Relaxed structures: ZrO2

In ZrO2, one Zr atom in 8 was replaced by Na, Mn or Sn. All runs used one cell of 24 atoms, in which the atoms and the lattice relaxed.

Na substituting for Zr in ZrO2 (P21/c), 1 in 8, spin-polarized, relaxed in HSE06:
24
Lattice="4.3478 -0.0369 5.2033 -5.2912 5.2201 0.0311 -5.237 -5.1653 0.0598" pbc="T T T"
O -5.148 3.863 0.035
O -5.015 -1.273 0.179
O -8.235 1.647 0.702
O -3.068 1.609 0.747
Zr -6.582 2.908 1.145
Zr -6.529 -2.5 1.152
Na 0.845 0.116 1.504
Zr -4.334 0.212 1.555
O -2.67 -0.985 1.887
O -2.704 4.068 2.049
O -5.909 1.327 2.5
O -0.728 1.381 2.653
O -0.381 -1.4 2.786
O -5.455 -1.268 2.762
O -3.289 -3.931 3.383
O -3.561 0.962 3.457
Zr -1.848 -0.221 3.749
Zr -6.98 -0.188 3.791
Zr 0.419 -2.785 4.075
Zr 0.365 2.424 4.187
O 2.101 -1.545 4.377
O -3.128 -1.596 4.639
O -1.177 -3.84 5.034
O -1.153 1.228 5.181

Na substituting for Zr in ZrO2 (P21/c), 1 in 8, spin-polarized, relaxed in PBEsol:
24
Lattice="4.343 -0.0036 5.1702 -5.2567 5.2173 0.0404 -5.2526 -5.213 0.044" pbc="T T T"
O -5.036 -1.283 0.159
O -3.011 -3.463 0.738
O -3.036 1.614 0.722
Zr -6.534 -2.465 1.163
Zr -6.586 2.837 1.152
Na 0.909 0.086 1.489
Zr -4.329 0.202 1.518
O -2.629 -0.928 1.829
O -2.631 4.002 2.085
O -5.905 1.27 2.493
O -0.728 1.39 2.62
O -5.378 -1.297 2.719
O -0.389 -1.446 2.771
O -3.317 -4.015 3.413
O -3.519 0.979 3.385
Zr -6.985 -0.221 3.722
Zr -1.804 -0.213 3.707
Zr 0.397 -2.842 4.099
Zr 0.4 2.432 4.127
O 2.015 -1.506 4.381
O -3.148 -1.558 4.577
O -1.212 -3.86 5.002
O -1.123 1.24 5.135
O -0.818 3.831 5.177

Na substituting for Zr in ZrO2 (P21/c), 1 in 8, spin-polarized, relaxed in r2SCAN:
24
Lattice="4.3763 -0.0275 5.2205 -5.2893 5.2237 0.0102 -5.2654 -5.1998 0.0455" pbc="T T T"
O -5.048 -1.289 0.167
O -8.24 1.626 0.662
O -3.062 1.595 0.721
Zr -6.594 2.871 1.13
Zr -6.573 -2.502 1.164
Na 0.887 0.092 1.496
Zr -4.334 0.193 1.523
O -2.67 -0.995 1.868
O -2.697 4.017 2.118
O -5.904 1.3 2.482
O -0.708 1.376 2.638
O -5.436 -1.285 2.749
O -0.382 -1.419 2.788
O -3.274 -3.92 3.334
O -3.533 0.977 3.441
Zr -1.829 -0.226 3.748
Zr -6.995 -0.2 3.755
Zr 0.409 -2.812 4.098
Zr 0.402 2.427 4.171
O 2.062 -1.502 4.414
O -3.14 -1.59 4.636
O -1.185 -3.854 5.04
O -1.125 1.222 5.168
O -0.798 3.828 5.227

Na substituting for Zr in ZrO2 (P21/c), 1 in 8, spin-polarized, relaxed in r2SCAN+rVV10:
24
Lattice="4.3644 -0.026 5.2028 -5.2772 5.208 0.0135 -5.2529 -5.1836 0.0453" pbc="T T T"
O -5.034 -1.287 0.165
O -8.213 1.601 0.66
O -3.046 1.578 0.71
Zr -6.58 2.862 1.129
Zr -6.557 -2.492 1.163
Na 0.88 0.09 1.491
Zr -4.323 0.193 1.52
O -2.671 -1.001 1.873
O -2.707 3.993 2.119
O -5.888 1.297 2.48
O -0.702 1.368 2.631
O -5.429 -1.28 2.738
O -0.376 -1.41 2.776
O -3.259 -3.89 3.299
O -3.516 0.985 3.426
Zr -6.985 -0.194 3.743
Zr -1.822 -0.224 3.737
Zr 0.407 -2.801 4.085
Zr 0.402 2.421 4.159
O 2.047 -1.485 4.411
O -3.142 -1.571 4.633
O -1.186 -3.841 5.026
O -1.124 1.223 5.155
O -0.799 3.819 5.21

Mn substituting for Zr in ZrO2 (P21/c), 1 in 8, spin-polarized, relaxed in HSE06:
24
Lattice="4.3087 -0.0701 5.2929 -5.1906 5.1709 -0.0467 -5.0449 -5.0278 -0.0249" pbc="T T T"
O -4.86 -1.127 0.094
O -4.93 4.099 0.182
O -3.01 1.633 0.646
O -3.095 -3.607 0.795
Zr -6.385 -2.286 1.035
Zr -6.443 2.858 1.084
Zr -4.168 0.263 1.497
Mn 1.047 0.078 1.772
O -2.544 -0.972 1.924
O -7.699 -0.831 1.859
O -0.534 1.223 2.356
O -5.721 1.349 2.411
O -5.35 -1.254 2.743
O -0.085 -1.299 2.763
O 1.657 0.833 3.347
O -3.345 1.015 3.313
Zr -1.682 -0.166 3.699
Zr -6.847 -0.115 3.736
Zr 0.499 2.372 4.109
Zr 0.547 -2.834 4.203
O -2.932 -1.527 4.52
O -2.985 3.484 4.589
O -1.187 -3.659 4.918
O -1.068 1.343 5.061

Mn substituting for Zr in ZrO2 (P21/c), 1 in 8, spin-polarized, relaxed in PBEsol:
24
Lattice="4.2841 -0.0686 5.2648 -5.1724 5.1788 -0.0356 -5.0316 -5.0398 -0.0137" pbc="T T T"
O -4.83 -1.134 0.087
O -4.9 4.101 0.177
O -3.011 1.664 0.673
O -3.09 -3.596 0.817
Zr -6.359 -2.283 1.048
Zr -6.424 2.866 1.094
Zr -4.174 0.276 1.495
O -7.672 -0.818 1.844
Mn 1.043 0.085 1.761
O -2.537 -0.951 1.893
O -0.544 1.233 2.366
O -5.73 1.355 2.432
O -5.329 -1.253 2.731
O -0.08 -1.307 2.737
O -3.353 0.995 3.327
O 1.637 0.818 3.361
Zr -1.674 -0.174 3.685
Zr -6.825 -0.123 3.743
Zr 0.475 2.369 4.095
Zr 0.523 -2.846 4.185
O -2.925 -1.549 4.486
O -2.974 3.467 4.552
O -1.202 -3.681 4.93
O -1.085 1.33 5.067

Mn substituting for Zr in ZrO2 (P21/c), 1 in 8, spin-polarized, relaxed in r2SCAN:
24
Lattice="4.3198 -0.0698 5.3179 -5.2013 5.1881 -0.0486 -5.054 -5.0431 -0.0287" pbc="T T T"
O -4.864 -1.129 0.093
O -4.937 4.121 0.188
O -3.012 1.635 0.646
O -3.098 -3.622 0.79
Zr -6.395 -2.292 1.043
Zr -6.456 2.868 1.091
Zr -4.177 0.266 1.498
Mn 1.049 0.074 1.773
O -2.556 -0.982 1.936
O -7.714 -0.84 1.862
O -0.537 1.224 2.359
O -5.738 1.352 2.416
O -5.356 -1.256 2.757
O -0.082 -1.305 2.776
O -3.344 1.026 3.322
O 1.664 0.838 3.363
Zr -1.68 -0.165 3.717
Zr -6.859 -0.111 3.753
Zr 0.506 2.377 4.121
Zr 0.551 -2.842 4.217
O -2.938 -1.522 4.542
O -2.991 3.501 4.611
O -1.19 -3.666 4.937
O -1.07 1.353 5.08

Mn substituting for Zr in ZrO2 (P21/c), 1 in 8, spin-polarized, relaxed in r2SCAN+rVV10:
24
Lattice="4.3108 -0.0695 5.3069 -5.1879 5.1782 -0.0504 -5.041 -5.0335 -0.0308" pbc="T T T"
O -4.846 -1.129 0.085
O -4.918 4.112 0.182
O -3.003 1.631 0.642
O -3.086 -3.615 0.787
Zr -6.378 -2.286 1.041
Zr -6.442 2.859 1.086
Zr -4.168 0.264 1.491
Mn 1.045 0.072 1.766
O -2.553 -0.984 1.931
O -7.695 -0.839 1.853
O -0.537 1.221 2.354
O -5.727 1.349 2.412
O -5.339 -1.252 2.744
O -0.077 -1.303 2.764
O -3.33 1.029 3.31
O 1.659 0.837 3.356
Zr -1.672 -0.163 3.707
Zr -6.84 -0.11 3.742
Zr 0.506 2.376 4.113
Zr 0.55 -2.835 4.206
O -2.93 -1.515 4.533
O -2.982 3.495 4.598
O -1.186 -3.661 4.931
O -1.068 1.349 5.072

Sn substituting for Zr in ZrO2 (P21/c), 1 in 8, relaxed in HSE06:
24
Lattice="4.3167 -0.0422 5.3115 -5.178 5.1914 -0.0366 -5.1178 -5.1322 -0.0016" pbc="T T T"
O -4.911 -1.195 0.118
O -4.948 4.015 0.148
O -3.028 1.667 0.728
O -3.056 -3.536 0.753
Zr -6.436 -2.352 1.086
Zr -6.533 2.811 1.084
Zr -4.215 0.242 1.512
Sn 0.965 0.122 1.624
O -7.665 -0.922 1.893
O -2.56 -0.946 1.909
O -5.782 1.325 2.45
O -0.603 1.266 2.44
O -5.343 -1.323 2.788
O -0.185 -1.343 2.787
O 1.708 0.895 3.429
O -3.425 0.956 3.374
Zr -6.88 -0.181 3.763
Zr -1.758 -0.203 3.754
Zr 0.508 -2.822 4.186
Zr 0.512 2.363 4.17
O -2.961 -1.617 4.555
O -2.973 3.501 4.553
O -1.11 -3.82 5.062
O -1.07 1.301 5.114

Sn substituting for Zr in ZrO2 (P21/c), 1 in 8, relaxed in PBEsol:
24
Lattice="4.2843 -0.0224 5.2529 -5.1467 5.2108 -0.0106 -5.1112 -5.1756 0.0048" pbc="T T T"
O -4.88 -1.223 0.107
O -4.899 3.996 0.132
O -3.068 -3.479 0.804
O -3.05 1.733 0.797
Zr -6.424 -2.362 1.094
Zr -6.491 2.829 1.099
Zr -4.226 0.244 1.513
Sn 0.927 0.164 1.578
O -7.606 -0.861 1.823
O -2.52 -0.878 1.829
O -5.792 1.347 2.491
O -0.641 1.304 2.475
O -5.318 -1.335 2.75
O -0.176 -1.345 2.735
O -3.464 0.891 3.418
O 1.662 0.857 3.449
Zr -6.858 -0.197 3.744
Zr -1.753 -0.212 3.726
Zr 0.479 -2.834 4.147
Zr 0.478 2.374 4.145
O -2.925 -1.709 4.449
O -2.931 3.462 4.455
O -1.108 -3.897 5.092
O -1.096 1.285 5.115

Sn substituting for Zr in ZrO2 (P21/c), 1 in 8, relaxed in r2SCAN:
24
Lattice="4.3244 -0.0378 5.3245 -5.184 5.2136 -0.0349 -5.1281 -5.1586 -0.005" pbc="T T T"
O -4.912 -1.206 0.113
O -4.944 4.025 0.143
O -3.039 1.686 0.744
O -3.067 -3.538 0.766
Zr -6.447 -2.362 1.09
Zr -6.54 2.823 1.089
Zr -4.228 0.244 1.512
Sn 0.959 0.129 1.623
O -7.669 -0.911 1.877
O -2.555 -0.935 1.896
O -5.8 1.336 2.464
O -0.612 1.279 2.455
O -5.345 -1.328 2.788
O -0.174 -1.344 2.787
O -3.438 0.947 3.395
O 1.704 0.89 3.446
Zr -6.889 -0.183 3.771
Zr -1.757 -0.203 3.764
Zr 0.505 -2.834 4.195
Zr 0.508 2.375 4.18
O -2.956 -1.642 4.546
O -2.968 3.505 4.548
O -1.111 -3.851 5.09
O -1.077 1.303 5.133

Sn substituting for Zr in ZrO2 (P21/c), 1 in 8, relaxed in r2SCAN+rVV10:
24
Lattice="4.3054 -0.0279 5.283 -5.1548 5.2198 -0.03 -5.112 -5.1775 -0.0095" pbc="T T T"
O -4.88 -1.218 0.095
O -4.901 4.018 0.123
O -3.079 -3.493 0.805
O -3.058 1.74 0.788
Zr -6.427 -2.37 1.08
Zr -6.498 2.826 1.081
Zr -4.22 0.239 1.502
Sn 0.939 0.149 1.594
O -7.609 -0.859 1.806
O -2.51 -0.88 1.826
O -5.789 1.349 2.473
O -0.626 1.297 2.465
O -5.313 -1.335 2.746
O -0.158 -1.346 2.745
O -3.458 0.893 3.417
O 1.664 0.849 3.463
Zr -6.858 -0.186 3.736
Zr -1.743 -0.203 3.731
Zr 0.496 -2.834 4.164
Zr 0.497 2.384 4.153
O -2.906 -1.709 4.452
O -2.917 3.463 4.463
O -1.101 -3.892 5.094
O -1.082 1.291 5.119
